Ba2ZrSTe2Se (Immm)

Ba2ZrSTe2Se was built from Ba2ZrSSe3 (Immm) by replacing 66.7% of the Se by Te in an ordered pattern.

We optimised the atoms and lattice with plane-wave HSE06 in VASP, keeping the symmetry. For comparison we relaxed it with r2SCAN (VASP), the machine-learned potential PET-OMat-S and MS0 (VASP).

Computing times, on virtual CPUs of a shared Intel Xeon server
Method | k-points | One run
HSE06 (VASP) | 3×3×3 | 7.1 min on 8 CPUs
r2SCAN (VASP) | 5×5×5 | 5.7 min on 1 CPU
MS0 (VASP) | 5×5×5 | 4.2 min on 2 CPUs
mBJ (VASP) | 5×5×5 | 39 min on 1 CPU
MN12-SX (VASP) | 3×3×3 | 5.4 min on 8 CPUs
PET-OMat-S | n/a | under 1 s on 1 CPU
One run is the wall time to compute the 7-atom cell from scratch, at fixed geometry with those k-points, plus any analysis of its bands, orbitals and charges, which differs between methods. Semilocal runs correct the energies, forces and stresses of HSE06 (VASP) for a coarse k-mesh, and a single run's time leaves them out.

Spin-orbit coupling is left out of the properties listed below, though the crystal holds Te. The formation energy's elemental references include the S8 molecule. MS0 is the first meta-GGA “made simple”. MS0 typically makes a semiconductor's gap 0.6 eV too narrow. The HSE06 k-mesh is coarse, which can put its gap about 0.05 eV off.

The crystal is orthorhombic (Immm). Its primitive cell in fractional coordinates:
a, b, c = 4.998, 5.228, 9.487 Å; α, β, γ = 105.99°, 105.27°, 90°
S 0.5 0 0
Se 0 0.5 0
Te 0.8332 0.8332 0.6663
Te 0.1668 0.1668 0.3337
Zr 0 0 0
Ba 0.6338 0.6338 0.2675
Ba 0.3662 0.3662 0.7325

Zr has 2 S at 2.50, 2 Se at 2.61 and 2 Te at 2.93 Å.

Property | HSE06 | r2SCAN | PET-OMat-S | MS0
Band gap (eV) | 0.62 | 0.32 | n/a | 0.38
Formation energy (eV/atom) | −1.890 | −1.968 | −1.662 | −1.817
Volume per atom (Å³) | 32.74 | 33.13 | 33.45 | 33.30
Bulk modulus (GPa) | n/a | n/a | 42 | n/a
Harmonic-mean electron mass (m_e) | n/a | 0.275 | n/a | n/a
Harmonic-mean hole mass (m_e) | n/a | 0.35 | n/a | n/a

In HSE06 the gap is direct; the valence edge is mainly Te p; the conduction edge is mainly Zr d. Local-orbital PBEsol in the program SIESTA disagrees on the band gap, giving 0.00 eV. PBEsol in the program VASP disagrees on the band gap, giving 0.00 eV.

At 0 K, PET-OMat-S finds a vibration that is very soft or unstable.